Relaxed structures: TaNb3Sb4

One point defect at a time was put into TaNb3Sb4: Sb vacancy (site 4 of 4); Ta vacancy; Sb-on-Ta antisite. The perfect cell has 32 atoms. Its lattice was held, and the atoms relaxed.

A neutral Sb vacancy (site 4 of 4) in TaNb3Sb4 (Pmm2), 32-atom cell, relaxed in PBE:
{"group": "Fmm2", "cell": {"a": 7.506, "b": 14.923, "c": 24.51}, "sites": [["Nb", "4a", 0, 0, 0.1265], ["Nb", "4a", 0, 0, 0.6242], ["Nb", "8b", 0.25, 0.25, 0.498], ["Nb", "8c", 0, 0.1243, 0.2485], ["Nb", "8c", 0, 0.1253, 0.7574], ["Nb", "8c", 0, 0.249, 0.1244], ["Nb", "8d", 0.2451, 0, 0.4982], ["Sb", "4a", 0, 0, 0.3339], ["Sb", "8b", 0.25, 0.25, 0.2109], ["Sb", "8c", 0, 0.1227, 0.9592], ["Sb", "8c", 0, 0.1257, 0.4545], ["Sb", "8c", 0, 0.2412, 0.3365], ["Sb", "8d", 0.2409, 0, 0.7129], ["Sb", "16e", 0.2492, 0.1247, 0.5843], ["Ta", "16e", 0.2306, 0.1203, 0.8703]]}

A neutral Ta vacancy in TaNb3Sb4 (Pmm2), 32-atom cell, relaxed in PBE:
{"group": "Fmm2", "cell": {"a": 7.506, "b": 14.923, "c": 24.51}, "sites": [["Nb", "8b", 0.25, 0.25, 0.1258], ["Nb", "8c", 0, 0.1224, 0.3729], ["Nb", "8c", 0, 0.1243, 0.8755], ["Nb", "8d", 0.2364, 0, 0.1236], ["Nb", "16e", 0.2493, 0.1255, 0.5], ["Sb", "4a", 0, 0, 0.4592], ["Sb", "4a", 0, 0, 0.9605], ["Sb", "8b", 0.25, 0.25, 0.3341], ["Sb", "8c", 0, 0.1226, 0.5858], ["Sb", "8c", 0, 0.1287, 0.0846], ["Sb", "8c", 0, 0.2491, 0.459], ["Sb", "8d", 0.2444, 0, 0.8295], ["Sb", "16e", 0.2376, 0.1222, 0.7111], ["Ta", "4a", 0, 0, 0.2484], ["Ta", "8c", 0, 0.2441, 0.2477]]}

A neutral Sb-on-Ta antisite in TaNb3Sb4 (Pmm2), 32-atom cell, relaxed in PBE:
{"group": "Fmm2", "cell": {"a": 7.506, "b": 14.923, "c": 24.51}, "sites": [["Nb", "8b", 0.25, 0.25, 0.1214], ["Nb", "8c", 0, 0.1233, 0.3752], ["Nb", "8c", 0, 0.1263, 0.8769], ["Nb", "8d", 0.246, 0, 0.1263], ["Nb", "16e", 0.2493, 0.1251, 0.5001], ["Sb", "4a", 0, 0, 0.4602], ["Sb", "4a", 0, 0, 0.7253], ["Sb", "4a", 0, 0, 0.9605], ["Sb", "8b", 0.25, 0.25, 0.3374], ["Sb", "8c", 0, 0.1232, 0.5847], ["Sb", "8c", 0, 0.124, 0.0839], ["Sb", "8c", 0, 0.2493, 0.4605], ["Sb", "8d", 0.2456, 0, 0.8332], ["Sb", "16e", 0.2291, 0.1324, 0.2091], ["Ta", "4a", 0, 0, 0.2522], ["Ta", "8c", 0, 0.2428, 0.7527]]}
